Relaxed structures: PdNiGa

In PdNiGa, one Ga atom in 8 was replaced by Al, Zn or Ge. All runs used one cell of 24 atoms, in which the atoms and the lattice relaxed.

PdNiGa (P4/nmm), relaxed in PBEsol (our DFT code):
{"group": "P4/nmm", "origin": 2, "cell": {"a": 3.518, "c": 6.393}, "sites": [["Ga", "2c", 0.25, 0.25, 0.7456], ["Ni", "2a", 0.25, 0.75, 0], ["Pd", "2c", 0.25, 0.25, 0.355]]}

PdNiGa (P4/nmm), relaxed in BEEF-vdW (VASP):
{"group": "P4/nmm", "origin": 2, "cell": {"a": 3.591, "c": 6.557}, "sites": [["Ga", "2c", 0.25, 0.25, 0.747], ["Ni", "2a", 0.25, 0.75, 0], ["Pd", "2c", 0.25, 0.25, 0.3567]]}

PdNiGa (P4/nmm), relaxed in HSE06 (our DFT code):
{"group": "P4/nmm", "origin": 2, "cell": {"a": 3.521, "c": 6.487}, "sites": [["Ga", "2c", 0.25, 0.25, 0.7486], ["Ni", "2a", 0.25, 0.75, 0], ["Pd", "2c", 0.25, 0.25, 0.359]]}

Al substituting for Ga in PdNiGa (P4/nmm), 1 in 8, relaxed in r2SCAN (our DFT code):
{"group": "I4mm", "cell": {"a": 7.057, "c": 12.855}, "sites": [["Al", "2a", 0, 0, 0.373], ["Ga", "2a", 0, 0, 0.8729], ["Ga", "4b", 0, 0.5, 0.3736], ["Ga", "8c", 0.2497, 0.2497, 0.1265], ["Ni", "8d", 0, 0.2495, 0.4999], ["Ni", "8d", 0, 0.2498, 0.9996], ["Pd", "2a", 0, 0, 0.1792], ["Pd", "2a", 0, 0, 0.6776], ["Pd", "4b", 0, 0.5, 0.1783], ["Pd", "8c", 0.2472, 0.2472, 0.3223]]}

Al substituting for Ga in PdNiGa (P4/nmm), 1 in 8, relaxed in PBEsol (our DFT code):
{"group": "I4mm", "cell": {"a": 7.03, "c": 12.79}, "sites": [["Al", "2a", 0, 0, 0.3721], ["Ga", "2a", 0, 0, 0.8726], ["Ga", "4b", 0, 0.5, 0.373], ["Ga", "8c", 0.2499, 0.2499, 0.1271], ["Ni", "8d", 0, 0.2494, 0.4998], ["Ni", "8d", 0, 0.25, 0.9998], ["Pd", "2a", 0, 0, 0.1785], ["Pd", "2a", 0, 0, 0.6773], ["Pd", "4b", 0, 0.5, 0.1779], ["Pd", "8c", 0.2481, 0.2481, 0.3227]]}

Al substituting for Ga in PdNiGa (P4/nmm), 1 in 8, relaxed in BEEF-vdW (VASP):
{"group": "I4mm", "cell": {"a": 7.17, "c": 13.114}, "sites": [["Al", "2a", 0, 0, 0.3733], ["Ga", "2a", 0, 0, 0.8728], ["Ga", "4b", 0, 0.5, 0.3737], ["Ga", "8c", 0.2497, 0.2497, 0.1264], ["Ni", "8d", 0, 0.2493, 0.4997], ["Ni", "8d", 0, 0.2497, 0.9996], ["Pd", "2a", 0, 0, 0.1802], ["Pd", "2a", 0, 0, 0.6782], ["Pd", "4b", 0, 0.5, 0.1787], ["Pd", "8c", 0.2468, 0.2468, 0.3219]]}

Al substituting for Ga in PdNiGa (P4/nmm), 1 in 8, relaxed in HSE06 (our DFT code):
{"group": "I4mm", "cell": {"a": 7.033, "c": 12.973}, "sites": [["Al", "2a", 0, 0, 0.3739], ["Ga", "2a", 0, 0, 0.874], ["Ga", "4b", 0, 0.5, 0.3745], ["Ga", "8c", 0.25, 0.25, 0.1256], ["Ni", "8d", 0, 0.2492, 0.4995], ["Ni", "8d", 0, 0.2499, 0.9998], ["Pd", "2a", 0, 0, 0.181], ["Pd", "2a", 0, 0, 0.6794], ["Pd", "4b", 0, 0.5, 0.1799], ["Pd", "8c", 0.2473, 0.2473, 0.3208]]}

Zn substituting for Ga in PdNiGa (P4/nmm), 1 in 8, relaxed in r2SCAN (our DFT code):
{"group": "I4mm", "cell": {"a": 7.082, "c": 12.777}, "sites": [["Ga", "2a", 0, 0, 0.8748], ["Ga", "4b", 0, 0.5, 0.3735], ["Ga", "8c", 0.2493, 0.2493, 0.6274], ["Ni", "8d", 0, 0.2478, 0.5001], ["Ni", "8d", 0, 0.2517, 0.0004], ["Pd", "2a", 0, 0, 0.1713], ["Pd", "2a", 0, 0, 0.6777], ["Pd", "4b", 0, 0.5, 0.1776], ["Pd", "8c", 0.2481, 0.2481, 0.8236], ["Zn", "2a", 0, 0, 0.368]]}

Zn substituting for Ga in PdNiGa (P4/nmm), 1 in 8, relaxed in PBEsol (our DFT code):
{"group": "I4mm", "cell": {"a": 7.051, "c": 12.722}, "sites": [["Ga", "2a", 0, 0, 0.8741], ["Ga", "4b", 0, 0.5, 0.3729], ["Ga", "8c", 0.2493, 0.2493, 0.628], ["Ni", "8d", 0, 0.2478, 0.5], ["Ni", "8d", 0, 0.2516, 0.0004], ["Pd", "2a", 0, 0, 0.1712], ["Pd", "2a", 0, 0, 0.6775], ["Pd", "4b", 0, 0.5, 0.1771], ["Pd", "8c", 0.2482, 0.2482, 0.8239], ["Zn", "2a", 0, 0, 0.3676]]}

Zn substituting for Ga in PdNiGa (P4/nmm), 1 in 8, relaxed in BEEF-vdW (VASP):
{"group": "I4mm", "cell": {"a": 7.203, "c": 13.046}, "sites": [["Ga", "2a", 0, 0, 0.8752], ["Ga", "4b", 0, 0.5, 0.3738], ["Ga", "8c", 0.2491, 0.2491, 0.6272], ["Ni", "8d", 0, 0.2481, 0.5002], ["Ni", "8d", 0, 0.2515, 0.0005], ["Pd", "2a", 0, 0, 0.1716], ["Pd", "2a", 0, 0, 0.6783], ["Pd", "4b", 0, 0.5, 0.1781], ["Pd", "8c", 0.2474, 0.2474, 0.8229], ["Zn", "2a", 0, 0, 0.3682]]}

Zn substituting for Ga in PdNiGa (P4/nmm), 1 in 8, relaxed in HSE06 (our DFT code):
{"group": "I4mm", "cell": {"a": 7.066, "c": 12.895}, "sites": [["Ga", "2a", 0, 0, 0.8762], ["Ga", "4b", 0, 0.5, 0.375], ["Ga", "8c", 0.249, 0.249, 0.626], ["Ni", "8d", 0, 0.2486, 0.5003], ["Ni", "8d", 0, 0.2514, 0.0005], ["Pd", "2a", 0, 0, 0.173], ["Pd", "2a", 0, 0, 0.6796], ["Pd", "4b", 0, 0.5, 0.1797], ["Pd", "8c", 0.2471, 0.2471, 0.8214], ["Zn", "2a", 0, 0, 0.3691]]}

Ge substituting for Ga in PdNiGa (P4/nmm), 1 in 8, relaxed in r2SCAN (our DFT code):
{"group": "I4mm", "cell": {"a": 7.069, "c": 12.836}, "sites": [["Ga", "2a", 0, 0, 0.873], ["Ga", "4b", 0, 0.5, 0.3728], ["Ga", "8c", 0.2496, 0.2496, 0.1261], ["Ge", "2a", 0, 0, 0.3784], ["Ni", "8d", 0, 0.2495, 0.9999], ["Ni", "8d", 0, 0.251, 0.4993], ["Pd", "2a", 0, 0, 0.1831], ["Pd", "2a", 0, 0, 0.6779], ["Pd", "4b", 0, 0.5, 0.1771], ["Pd", "8c", 0.2496, 0.2496, 0.3217]]}

Ge substituting for Ga in PdNiGa (P4/nmm), 1 in 8, relaxed in PBEsol (our DFT code):
{"group": "I4mm", "cell": {"a": 7.035, "c": 12.785}, "sites": [["Ga", "2a", 0, 0, 0.8722], ["Ga", "4b", 0, 0.5, 0.3723], ["Ga", "8c", 0.2495, 0.2495, 0.1266], ["Ge", "2a", 0, 0, 0.3777], ["Ni", "8d", 0, 0.2494, 0.9998], ["Ni", "8d", 0, 0.251, 0.4993], ["Pd", "2a", 0, 0, 0.183], ["Pd", "2a", 0, 0, 0.6776], ["Pd", "4b", 0, 0.5, 0.1769], ["Pd", "8c", 0.2492, 0.2492, 0.322]]}

Ge substituting for Ga in PdNiGa (P4/nmm), 1 in 8, relaxed in BEEF-vdW (VASP):
{"group": "I4mm", "cell": {"a": 7.181, "c": 13.103}, "sites": [["Ga", "2a", 0, 0, 0.8726], ["Ga", "4b", 0, 0.5, 0.3729], ["Ga", "8c", 0.2493, 0.2493, 0.126], ["Ge", "2a", 0, 0, 0.3787], ["Ni", "8d", 0, 0.2494, 0.9997], ["Ni", "8d", 0, 0.251, 0.4993], ["Pd", "2a", 0, 0, 0.1839], ["Pd", "2a", 0, 0, 0.6781], ["Pd", "4b", 0, 0.5, 0.1777], ["Pd", "8c", 0.2493, 0.2493, 0.3213]]}

Ge substituting for Ga in PdNiGa (P4/nmm), 1 in 8, relaxed in HSE06 (our DFT code):
{"group": "I4mm", "cell": {"a": 7.039, "c": 12.965}, "sites": [["Ga", "2a", 0, 0, 0.8733], ["Ga", "4b", 0, 0.5, 0.3736], ["Ga", "8c", 0.2492, 0.2492, 0.1254], ["Ge", "2a", 0, 0, 0.3797], ["Ni", "8d", 0, 0.2494, 0.9997], ["Ni", "8d", 0, 0.2507, 0.4992], ["Pd", "2a", 0, 0, 0.1852], ["Pd", "2a", 0, 0, 0.6793], ["Pd", "4b", 0, 0.5, 0.1785], ["Pd", "8c", 0.2487, 0.2487, 0.3204]]}
